Relaxed structures: Rb2SnCl6

In Rb2SnCl6, every Sn atom was replaced by Ti, Nb or Pb. Each began in the structure of Rb2SnCl6, and the atoms and the lattice relaxed within its symmetry.

Rb2TiCl6 (Fm-3m), relaxed in PBEsol (VASP):
{"group": "Fm-3m", "cell": {"a": 9.889}, "sites": [["Cl", "24e", 0, 0, 0.2363], ["Rb", "8c", 0.25, 0.25, 0.25], ["Ti", "4a", 0, 0, 0]]}

Rb2NbCl6 (Fm-3m), relaxed in PBEsol (VASP):
{"group": "Fm-3m", "cell": {"a": 9.933}, "sites": [["Cl", "24e", 0, 0, 0.2416], ["Nb", "4a", 0, 0, 0], ["Rb", "8c", 0.25, 0.25, 0.25]]}

Rb2PbCl6 (Fm-3m), relaxed in PBEsol (VASP):
{"group": "Fm-3m", "cell": {"a": 10.194}, "sites": [["Cl", "24e", 0, 0, 0.2486], ["Pb", "4a", 0, 0, 0], ["Rb", "8c", 0.25, 0.25, 0.25]]}
